Relaxed structures: SiGeO4

Films of SiGeO4 with (100) faces were cut to different thicknesses. Each has the bulk's composition, and bare surfaces. Indices refer to the conventional cell of the ordered crystal (P21). The in-plane lattice was held at the bulk's, and all atoms relaxed.

SiGeO4 (P21), relaxed in PBE (GPAW):
{"group": "P2_1", "cell": {"a": 5.036, "b": 8.559, "c": 5.152, "beta": 119.25}, "sites": [["Ge", "2a", 0.4359, 0.5619, 0.6719], ["O", "2a", 0.1196, 0.4402, 0.5865], ["O", "2a", 0.2562, 0.9969, 0.9879], ["O", "2a", 0.3624, 0.7582, 0.7101], ["O", "2a", 0.4517, 0.0562, 0.6036], ["Si", "2a", 0.2396, 0.9365, 0.6764]]}

The (100) surface of SiGeO4 (P21), 4.4 Å film, relaxed in PBE (GPAW):
12
Lattice="8.5585 0 0 0 5.1524 0 0 0 16.3881" pbc="T T F"
O 8.284 0.999 6.936
O 4.871 1.471 7.12
O 2.07 2.454 7.344
Si 0.607 2.036 7.933
Ge 3.707 2.539 8.011
O 3.996 4.254 8.119
O 8.276 3.368 8.27
Ge 7.986 5.083 8.377
Si 4.887 0.433 8.455
O 6.349 0.015 9.044
O 0.592 0.998 9.268
O 4.005 1.47 9.452

The (100) surface of SiGeO4 (P21), 8.8 Å film, relaxed in PBE (GPAW):
24
Lattice="8.5585 0 0 0 5.1524 0 0 0 20.7897" pbc="T T F"
O 5.184 1.626 6.946
O 8.178 0.607 7.179
O 2.186 1.482 7.64
Ge 3.928 1.923 8.019
Si 0.652 1.593 8.053
O 0.148 3.123 8.224
Ge 7.778 4.578 8.451
O 3.649 3.553 8.807
O 6.246 4.23 9.189
O 0.274 0.654 9.518
Si 4.67 4.559 9.545
O 4.176 0.947 9.587
Si 0.391 0.379 11.245
O 8.456 3.991 11.203
O 4.553 4.283 11.271
O 1.967 0.707 11.601
O 7.929 1.385 11.983
Ge 3.499 0.36 12.339
O 4.428 1.815 12.566
Si 4.931 3.344 12.737
Ge 8.207 3.015 12.771
O 6.466 3.456 13.149
O 3.899 4.331 13.611
O 0.905 3.312 13.844
